Relaxed structures: SbSeCl

Sheets with different numbers of (0001) layers were taken from layered SbSeCl, stacked as in the bulk. Indices refer to the conventional cell of the ordered crystal (R-3m). Each sheet stands free in vacuum, and its atoms and in-plane lattice relaxed.

SbSeCl (R-3m), relaxed in HSE06+D3 (VASP):
{"group": "R-3m", "cell": {"a": 3.986, "c": 37.625}, "sites": [["Cl", "6c", 0, 0, 0.2072], ["Sb", "6c", 0, 0, 0.0821], ["Se", "6c", 0, 0, 0.3746]]}

SbSeCl (R-3m), relaxed in rVV10 (our DFT code):
{"group": "R-3m", "cell": {"a": 4.074, "c": 36.017}, "sites": [["Cl", "6c", 0, 0, 0.204], ["Sb", "6c", 0, 0, 0.0823], ["Se", "6c", 0, 0, 0.3718]]}

SbSeCl (R-3m), relaxed in r2SCAN+D4 (our DFT code):
{"group": "R-3m", "cell": {"a": 3.999, "c": 36.992}, "sites": [["Cl", "6c", 0, 0, 0.2053], ["Sb", "6c", 0, 0, 0.0825], ["Se", "6c", 0, 0, 0.374]]}

A sheet of SbSeCl (R-3m), 1 layer, relaxed in HSE06+D3 (VASP):
3
Lattice="3.9785 0 0 -1.9893 3.4455 0 0 0 16.2744" pbc="T T F"
Se 1.989 1.148 6.533
Sb 0 0 8.074
Cl 0 2.297 9.746

A sheet of SbSeCl (R-3m), 1 layer, relaxed in rVV10 (our DFT code):
3
Lattice="4.0459 0 0 -2.023 3.5039 0 0 0 16.2744" pbc="T T F"
Se 2.023 1.168 6.487
Sb 0 0 8.073
Cl 0 2.336 9.793

A sheet of SbSeCl (R-3m), 1 layer, relaxed in r2SCAN+D3(BJ) (our DFT code):
3
Lattice="3.9841 0 0 -1.992 3.4503 0 0 0 16.2744" pbc="T T F"
Se 1.992 1.15 6.516
Sb 0 0 8.068
Cl 0 2.3 9.769

A sheet of SbSeCl (R-3m), 1 layer, relaxed in r2SCAN+D4 (our DFT code):
3
Lattice="3.9873 0 0 -1.9936 3.4531 0 0 0 16.2744" pbc="T T F"
Se 1.994 1.151 6.517
Sb 0 0 8.069
Cl 0 2.302 9.767

A sheet of SbSeCl (R-3m), 2 layers, relaxed in HSE06+D3 (VASP):
6
Lattice="3.9812 0 0 -1.9906 3.4478 0 0 0 22.2363" pbc="T T F"
Se 1.991 1.149 6.375
Sb 0 0 7.913
Cl 0 2.299 9.578
Cl 0 0 12.659
Sb 0 2.299 14.323
Se 1.991 1.149 15.862

A sheet of SbSeCl (R-3m), 2 layers, relaxed in rVV10 (our DFT code):
6
Lattice="4.0533 0 0 -2.0267 3.5103 0 0 0 22.2363" pbc="T T F"
Se 2.027 1.17 6.465
Sb 0 0 8.047
Cl 0 2.34 9.758
Cl 0 0 12.478
Sb 0 2.34 14.189
Se 2.027 1.17 15.771

A sheet of SbSeCl (R-3m), 2 layers, relaxed in r2SCAN+D3(BJ) (our DFT code):
6
Lattice="3.9883 0 0 -1.9942 3.454 0 0 0 22.2363" pbc="T T F"
Se 1.994 1.151 6.459
Sb 0 0 8.008
Cl 0 2.303 9.697
Cl 0 0 12.539
Sb 0 2.303 14.228
Se 1.994 1.151 15.778

A sheet of SbSeCl (R-3m), 2 layers, relaxed in r2SCAN+D4 (our DFT code):
6
Lattice="3.9924 0 0 -1.9962 3.4575 0 0 0 22.2363" pbc="T T F"
Se 1.996 1.152 6.441
Sb 0 0 7.989
Cl 0 2.305 9.679
Cl 0 0 12.558
Sb 0 2.305 14.247
Se 1.996 1.152 15.795

A sheet of SbSeCl (R-3m), 3 layers, relaxed in HSE06+D3 (VASP):
9
Lattice="3.9824 0 0 -1.9912 3.4489 0 0 0 28.2808" pbc="T T F"
Se 1.991 1.15 6.226
Sb 0 0 7.764
Cl 0 2.299 9.427
Cl 0 0 12.509
Sb 0 2.299 14.171
Se 1.991 1.15 15.708
Se 0 0 18.844
Sb 0 2.299 20.382
Cl 1.991 1.15 22.051

A sheet of SbSeCl (R-3m), 3 layers, relaxed in rVV10 (our DFT code):
9
Lattice="4.061 0 0 -2.0305 3.5169 0 0 0 28.2808" pbc="T T F"
Se 2.03 1.172 6.449
Sb 0 0 8.027
Cl 0 2.345 9.735
Cl 0 0 12.455
Sb 0 2.345 14.16
Se 2.03 1.172 15.745
Se 0 0 18.542
Sb 0 2.345 20.128
Cl 2.03 1.172 21.84

A sheet of SbSeCl (R-3m), 3 layers, relaxed in r2SCAN+D3(BJ) (our DFT code):
9
Lattice="3.991 0 0 -1.9955 3.4563 0 0 0 28.2808" pbc="T T F"
Se 1.996 1.152 6.404
Sb 0 0 7.952
Cl 0 2.304 9.638
Cl 0 0 12.464
Sb 0 2.304 14.148
Se 1.996 1.152 15.697
Se 0 0 18.661
Sb 0 2.304 20.211
Cl 1.996 1.152 21.905

A sheet of SbSeCl (R-3m), 3 layers, relaxed in r2SCAN+D4 (our DFT code):
9
Lattice="3.9938 0 0 -1.9969 3.4588 0 0 0 28.2808" pbc="T T F"
Se 1.997 1.153 6.35
Sb 0 0 7.898
Cl 0 2.306 9.587
Cl 0 0 12.458
Sb 0 2.306 14.145
Se 1.997 1.153 15.695
Se 0 0 18.718
Sb 0 2.306 20.268
Cl 1.997 1.153 21.962

A sheet of SbSeCl (R-3m), 5 layers, relaxed in HSE06+D3 (VASP):
15
Lattice="3.9829 0 0 -1.9915 3.4493 0 0 0 40.2871" pbc="T T F"
Se 1.991 1.15 5.943
Sb 0 0 7.481
Cl 0 2.3 9.144
Cl 0 0 12.217
Sb 0 2.3 13.878
Se 1.991 1.15 15.415
Se 0 0 18.531
Sb 0 2.3 20.068
Cl 1.991 1.15 21.728
Cl 0 2.3 24.799
Sb 1.991 1.15 26.46
Se 0 0 27.997
Se 0 2.3 31.147
Sb 1.991 1.15 32.685
Cl 0 0 34.354

A sheet of SbSeCl (R-3m), 5 layers, relaxed in rVV10 (our DFT code):
15
Lattice="4.0636 0 0 -2.0318 3.5192 0 0 0 40.2871" pbc="T T F"
Se 2.032 1.173 6.4
Sb 0 0 7.978
Cl 0 2.346 9.684
Cl 0 0 12.409
Sb 0 2.346 14.113
Se 2.032 1.173 15.698
Se 0 0 18.5
Sb 0 2.346 20.084
Cl 2.032 1.173 21.789
Cl 0 2.346 24.511
Sb 2.032 1.173 26.216
Se 0 0 27.799
Se 0 2.346 30.596
Sb 2.032 1.173 32.181
Cl 0 0 33.891

A sheet of SbSeCl (R-3m), 5 layers, relaxed in r2SCAN+D3(BJ) (our DFT code):
15
Lattice="3.9962 0 0 -1.9981 3.4608 0 0 0 40.2871" pbc="T T F"
Se 1.998 1.154 6.371
Sb 0 0 7.915
Cl 0 2.307 9.597
Cl 0 0 12.401
Sb 0 2.307 14.08
Se 1.998 1.154 15.626
Se 0 0 18.547
Sb 0 2.307 20.092
Cl 1.998 1.154 21.77
Cl 0 2.307 24.546
Sb 1.998 1.154 26.224
Se 0 0 27.769
Se 0 2.307 30.708
Sb 1.998 1.154 32.256
Cl 0 0 33.946

A sheet of SbSeCl (R-3m), 5 layers, relaxed in r2SCAN+D4 (our DFT code):
15
Lattice="3.9959 0 0 -1.998 3.4606 0 0 0 40.2871" pbc="T T F"
Se 1.998 1.154 6.185
Sb 0 0 7.732
Cl 0 2.307 9.419
Cl 0 0 12.292
Sb 0 2.307 13.977
Se 1.998 1.154 15.526
Se 0 0 18.539
Sb 0 2.307 20.088
Cl 1.998 1.154 21.773
Cl 0 2.307 24.642
Sb 1.998 1.154 26.328
Se 0 0 27.876
Se 0 2.307 30.893
Sb 1.998 1.154 32.442
Cl 0 0 34.134
